Relaxed structures: HgZn3S2Te2

In HgZn3S2Te2, one Te atom in 12 (site 1 of 4) was replaced by Sb or I. All runs used one cell of 48 atoms, in which the atoms and the lattice relaxed.

Sb substituting for Te (site 1 of 4) in HgZn3S2Te2 (P3m1), 1 in 12, spin-polarized, relaxed in PBEsol (VASP):
{"group": "P31m", "cell": {"a": 7.129, "c": 27.257}, "sites": [["Hg", "1a", 0, 0, 0.1282], ["Hg", "2b", "1/3", "2/3", 0.1187], ["Hg", "3c", 0, 0.6665, 0.7522], ["S", "1a", 0, 0, 0.7183], ["S", "2b", "1/3", "2/3", 0.7182], ["S", "3c", 0, 0.6639, 0.3455], ["S", "3c", 0, 0.6666, 0.8452], ["S", "3c", 0, 0.6704, 0.0859], ["Sb", "1a", 0, 0, 0.2258], ["Te", "1a", 0, 0, 0.4639], ["Te", "1a", 0, 0, 0.9644], ["Te", "2b", "1/3", "2/3", 0.2218], ["Te", "2b", "1/3", "2/3", 0.4649], ["Te", "2b", "1/3", "2/3", 0.9643], ["Te", "3c", 0, 0.667, 0.5967], ["Zn", "1a", 0, 0, 0.3664], ["Zn", "1a", 0, 0, 0.634], ["Zn", "1a", 0, 0, 0.8682], ["Zn", "2b", "1/3", "2/3", 0.3678], ["Zn", "2b", "1/3", "2/3", 0.6338], ["Zn", "2b", "1/3", "2/3", 0.868], ["Zn", "3c", 0, 0.6663, 0.0023], ["Zn", "3c", 0, 0.6675, 0.501], ["Zn", "3c", 0, 0.6678, 0.2598]]}

I substituting for Te (site 1 of 4) in HgZn3S2Te2 (P3m1), 1 in 12, spin-polarized, relaxed in PBEsol (VASP):
{"group": "P31m", "cell": {"a": 7.194, "c": 27.229}, "sites": [["Hg", "1a", 0, 0, 0.0963], ["Hg", "2b", "1/3", "2/3", 0.1193], ["Hg", "3c", 0, 0.667, 0.7508], ["I", "1a", 0, 0, 0.2231], ["S", "1a", 0, 0, 0.7192], ["S", "2b", "1/3", "2/3", 0.7194], ["S", "3c", 0, 0.658, 0.0854], ["S", "3c", 0, 0.667, 0.8452], ["S", "3c", 0, 0.6679, 0.3479], ["Te", "1a", 0, 0, 0.4669], ["Te", "1a", 0, 0, 0.9645], ["Te", "2b", "1/3", "2/3", 0.2236], ["Te", "2b", "1/3", "2/3", 0.4668], ["Te", "2b", "1/3", "2/3", 0.9632], ["Te", "3c", 0, 0.6665, 0.5984], ["Zn", "1a", 0, 0, 0.3706], ["Zn", "1a", 0, 0, 0.6345], ["Zn", "1a", 0, 0, 0.8661], ["Zn", "2b", "1/3", "2/3", 0.3706], ["Zn", "2b", "1/3", "2/3", 0.6347], ["Zn", "2b", "1/3", "2/3", 0.8656], ["Zn", "3c", 0, 0.6517, 0.2645], ["Zn", "3c", 0, 0.6629, 0.9991], ["Zn", "3c", 0, 0.6665, 0.5029]]}
